Relaxed structures: LiZnPS4

In LiZnPS4 at 0.5 GPa, every P atom was replaced by V, Sb or Bi. Each began in the structure of LiZnPS4, and the atoms and the lattice relaxed at 0.5 GPa within its symmetry.

LiZnVS4 (I-4), at 0.5 GPa, relaxed in PBE:
{"group": "I-4", "cell": {"a": 5.63, "c": 9.983}, "sites": [["Li", "2b", 0, 0, 0.5], ["S", "8g", 0.2198, 0.7367, 0.867], ["V", "2d", 0, 0.5, 0.75], ["Zn", "2a", 0, 0, 0]]}

LiZnSbS4 (I-4), at 0.5 GPa, relaxed in PBE:
{"group": "I-4", "cell": {"a": 5.781, "c": 10.072}, "sites": [["Li", "2b", 0, 0, 0.5], ["S", "8g", 0.2394, 0.7537, 0.8745], ["Sb", "2d", 0, 0.5, 0.75], ["Zn", "2a", 0, 0, 0]]}

LiZnBiS4 (I-4), at 0.5 GPa, relaxed in PBE:
{"group": "I-4", "cell": {"a": 5.712, "c": 10.56}, "sites": [["Bi", "2d", 0, 0.5, 0.75], ["Li", "2b", 0, 0, 0.5], ["S", "8g", 0.234, 0.2521, 0.1211], ["Zn", "2a", 0, 0, 0]]}
